Relaxed structures: SrCaBi6

In SrCaBi6, one Sr atom in 4 was replaced by Y, Ba or La. All runs used one cell of 32 atoms, in which the atoms and the lattice relaxed.

SrCaBi6 (P4/mmm), relaxed in r2SCAN+rVV10:
{"group": "P4/mmm", "cell": {"a": 4.966, "c": 10.019}, "sites": [["Bi", "1c", 0.5, 0.5, 0], ["Bi", "1d", 0.5, 0.5, 0.5], ["Bi", "4i", 0, 0.5, 0.2555], ["Ca", "1b", 0, 0, 0.5], ["Sr", "1a", 0, 0, 0]]}

SrCaBi6 (P4/mmm), relaxed in HSE06:
{"group": "P4/mmm", "cell": {"a": 4.984, "c": 10.037}, "sites": [["Bi", "1c", 0.5, 0.5, 0], ["Bi", "1d", 0.5, 0.5, 0.5], ["Bi", "4i", 0, 0.5, 0.2552], ["Ca", "1b", 0, 0, 0.5], ["Sr", "1a", 0, 0, 0]]}

SrCaBi6 (P4/mmm), relaxed in HSE12s:
{"group": "P4/mmm", "cell": {"a": 4.985, "c": 10.037}, "sites": [["Bi", "1c", 0.5, 0.5, 0], ["Bi", "1d", 0.5, 0.5, 0.5], ["Bi", "4i", 0, 0.5, 0.2551], ["Ca", "1b", 0, 0, 0.5], ["Sr", "1a", 0, 0, 0]]}

Y substituting for Sr in SrCaBi6 (P4/mmm), 1 in 4, relaxed in r2SCAN:
{"group": "I4/mmm", "cell": {"a": 9.909, "c": 20.405}, "sites": [["Bi", "8f", 0.25, 0.25, 0.25], ["Bi", "8h", 0.2416, 0.2416, 0], ["Bi", "16n", 0, 0.2473, 0.1241], ["Bi", "16n", 0, 0.2473, 0.3702], ["Ca", "4d", 0, 0.5, 0.25], ["Ca", "4e", 0, 0, 0.2448], ["Sr", "2b", 0, 0, 0.5], ["Sr", "4c", 0, 0.5, 0], ["Y", "2a", 0, 0, 0]]}

Y substituting for Sr in SrCaBi6 (P4/mmm), 1 in 4, relaxed in PBEsol:
{"group": "I4/mmm", "cell": {"a": 9.82, "c": 19.976}, "sites": [["Bi", "8f", 0.25, 0.25, 0.25], ["Bi", "8h", 0.2443, 0.2443, 0], ["Bi", "16n", 0, 0.2463, 0.1252], ["Bi", "16n", 0, 0.2496, 0.372], ["Ca", "4d", 0, 0.5, 0.25], ["Ca", "4e", 0, 0, 0.2486], ["Sr", "2b", 0, 0, 0.5], ["Sr", "4c", 0, 0.5, 0], ["Y", "2a", 0, 0, 0]]}

Y substituting for Sr in SrCaBi6 (P4/mmm), 1 in 4, relaxed in r2SCAN+rVV10:
{"group": "I4/mmm", "cell": {"a": 9.854, "c": 20.227}, "sites": [["Bi", "8f", 0.25, 0.25, 0.25], ["Bi", "8h", 0.2427, 0.2427, 0], ["Bi", "16n", 0, 0.247, 0.1246], ["Bi", "16n", 0, 0.2482, 0.3709], ["Ca", "4d", 0, 0.5, 0.25], ["Ca", "4e", 0, 0, 0.2464], ["Sr", "2b", 0, 0, 0.5], ["Sr", "4c", 0, 0.5, 0], ["Y", "2a", 0, 0, 0]]}

Y substituting for Sr in SrCaBi6 (P4/mmm), 1 in 4, relaxed in HSE06:
{"group": "I4/mmm", "cell": {"a": 9.878, "c": 20.325}, "sites": [["Bi", "8f", 0.25, 0.25, 0.25], ["Bi", "8h", 0.2422, 0.2422, 0], ["Bi", "16n", 0, 0.2473, 0.1242], ["Bi", "16n", 0, 0.2479, 0.3707], ["Ca", "4d", 0, 0.5, 0.25], ["Ca", "4e", 0, 0, 0.2455], ["Sr", "2b", 0, 0, 0.5], ["Sr", "4c", 0, 0.5, 0], ["Y", "2a", 0, 0, 0]]}

Y substituting for Sr in SrCaBi6 (P4/mmm), 1 in 4, relaxed in HSE12s:
{"group": "I4/mmm", "cell": {"a": 9.881, "c": 20.321}, "sites": [["Bi", "8f", 0.25, 0.25, 0.25], ["Bi", "8h", 0.2421, 0.2421, 0], ["Bi", "16n", 0, 0.2472, 0.1241], ["Bi", "16n", 0, 0.2478, 0.3707], ["Ca", "4d", 0, 0.5, 0.25], ["Ca", "4e", 0, 0, 0.2454], ["Sr", "2b", 0, 0, 0.5], ["Sr", "4c", 0, 0.5, 0], ["Y", "2a", 0, 0, 0]]}

Ba substituting for Sr in SrCaBi6 (P4/mmm), 1 in 4, relaxed in r2SCAN:
{"group": "I4/mmm", "cell": {"a": 10.019, "c": 20.232}, "sites": [["Ba", "2a", 0, 0, 0], ["Bi", "8f", 0.25, 0.25, 0.25], ["Bi", "8h", 0.2447, 0.2447, 0.5], ["Bi", "16n", 0, 0.2517, 0.1309], ["Bi", "16n", 0, 0.2518, 0.3736], ["Ca", "4d", 0, 0.5, 0.25], ["Ca", "4e", 0, 0, 0.2538], ["Sr", "2b", 0, 0, 0.5], ["Sr", "4c", 0, 0.5, 0]]}

Ba substituting for Sr in SrCaBi6 (P4/mmm), 1 in 4, relaxed in PBEsol:
{"group": "I4/mmm", "cell": {"a": 9.905, "c": 19.893}, "sites": [["Ba", "2a", 0, 0, 0], ["Bi", "8f", 0.25, 0.25, 0.25], ["Bi", "8h", 0.2466, 0.2466, 0.5], ["Bi", "16n", 0, 0.2504, 0.3729], ["Bi", "16n", 0, 0.2523, 0.129], ["Ca", "4d", 0, 0.5, 0.25], ["Ca", "4e", 0, 0, 0.2507], ["Sr", "2b", 0, 0, 0.5], ["Sr", "4c", 0, 0.5, 0]]}

Ba substituting for Sr in SrCaBi6 (P4/mmm), 1 in 4, relaxed in r2SCAN+rVV10:
{"group": "I4/mmm", "cell": {"a": 9.958, "c": 20.077}, "sites": [["Ba", "2a", 0, 0, 0], ["Bi", "8f", 0.25, 0.25, 0.25], ["Bi", "8h", 0.2453, 0.2453, 0.5], ["Bi", "16n", 0, 0.2513, 0.3733], ["Bi", "16n", 0, 0.2521, 0.1302], ["Ca", "4d", 0, 0.5, 0.25], ["Ca", "4e", 0, 0, 0.2525], ["Sr", "2b", 0, 0, 0.5], ["Sr", "4c", 0, 0.5, 0]]}

Ba substituting for Sr in SrCaBi6 (P4/mmm), 1 in 4, relaxed in HSE06:
{"group": "I4/mmm", "cell": {"a": 9.99, "c": 20.122}, "sites": [["Ba", "2a", 0, 0, 0], ["Bi", "8f", 0.25, 0.25, 0.25], ["Bi", "8h", 0.2455, 0.2455, 0.5], ["Bi", "16n", 0, 0.2513, 0.3735], ["Bi", "16n", 0, 0.2518, 0.13], ["Ca", "4d", 0, 0.5, 0.25], ["Ca", "4e", 0, 0, 0.2526], ["Sr", "2b", 0, 0, 0.5], ["Sr", "4c", 0, 0.5, 0]]}

Ba substituting for Sr in SrCaBi6 (P4/mmm), 1 in 4, relaxed in HSE12s:
{"group": "I4/mmm", "cell": {"a": 9.992, "c": 20.121}, "sites": [["Ba", "2a", 0, 0, 0], ["Bi", "8f", 0.25, 0.25, 0.25], ["Bi", "8h", 0.2454, 0.2454, 0.5], ["Bi", "16n", 0, 0.2513, 0.3736], ["Bi", "16n", 0, 0.2519, 0.13], ["Ca", "4d", 0, 0.5, 0.25], ["Ca", "4e", 0, 0, 0.2527], ["Sr", "2b", 0, 0, 0.5], ["Sr", "4c", 0, 0.5, 0]]}

La substituting for Sr in SrCaBi6 (P4/mmm), 1 in 4, relaxed in r2SCAN:
{"group": "I4/mmm", "cell": {"a": 9.953, "c": 20.286}, "sites": [["Bi", "8f", 0.25, 0.25, 0.25], ["Bi", "8h", 0.2478, 0.2478, 0], ["Bi", "16n", 0, 0.2489, 0.3713], ["Bi", "16n", 0, 0.2491, 0.1266], ["Ca", "4d", 0, 0.5, 0.25], ["Ca", "4e", 0, 0, 0.2479], ["La", "2a", 0, 0, 0], ["Sr", "2b", 0, 0, 0.5], ["Sr", "4c", 0, 0.5, 0]]}

La substituting for Sr in SrCaBi6 (P4/mmm), 1 in 4, relaxed in PBEsol:
{"group": "I4/mmm", "cell": {"a": 9.848, "c": 19.934}, "sites": [["Bi", "8f", 0.25, 0.25, 0.25], ["Bi", "8h", 0.2486, 0.2486, 0], ["Bi", "16n", 0, 0.249, 0.1267], ["Bi", "16n", 0, 0.2496, 0.3723], ["Ca", "4d", 0, 0.5, 0.25], ["Ca", "4e", 0, 0, 0.2491], ["La", "2a", 0, 0, 0], ["Sr", "2b", 0, 0, 0.5], ["Sr", "4c", 0, 0.5, 0]]}

La substituting for Sr in SrCaBi6 (P4/mmm), 1 in 4, relaxed in r2SCAN+rVV10:
{"group": "I4/mmm", "cell": {"a": 9.893, "c": 20.141}, "sites": [["Bi", "8f", 0.25, 0.25, 0.25], ["Bi", "8h", 0.2484, 0.2484, 0], ["Bi", "16n", 0, 0.2491, 0.3717], ["Bi", "16n", 0, 0.2493, 0.1268], ["Ca", "4d", 0, 0.5, 0.25], ["Ca", "4e", 0, 0, 0.2484], ["La", "2a", 0, 0, 0], ["Sr", "2b", 0, 0, 0.5], ["Sr", "4c", 0, 0.5, 0]]}

La substituting for Sr in SrCaBi6 (P4/mmm), 1 in 4, relaxed in HSE06:
{"group": "I4/mmm", "cell": {"a": 9.926, "c": 20.189}, "sites": [["Bi", "8f", 0.25, 0.25, 0.25], ["Bi", "8h", 0.2481, 0.2481, 0], ["Bi", "16n", 0, 0.2491, 0.1265], ["Bi", "16n", 0, 0.2493, 0.3718], ["Ca", "4d", 0, 0.5, 0.25], ["Ca", "4e", 0, 0, 0.2482], ["La", "2a", 0, 0, 0], ["Sr", "2b", 0, 0, 0.5], ["Sr", "4c", 0, 0.5, 0]]}

La substituting for Sr in SrCaBi6 (P4/mmm), 1 in 4, relaxed in HSE12s:
{"group": "I4/mmm", "cell": {"a": 9.929, "c": 20.188}, "sites": [["Bi", "8f", 0.25, 0.25, 0.25], ["Bi", "8h", 0.2482, 0.2482, 0], ["Bi", "16n", 0, 0.249, 0.1265], ["Bi", "16n", 0, 0.2494, 0.3719], ["Ca", "4d", 0, 0.5, 0.25], ["Ca", "4e", 0, 0, 0.2485], ["La", "2a", 0, 0, 0], ["Sr", "2b", 0, 0, 0.5], ["Sr", "4c", 0, 0.5, 0]]}
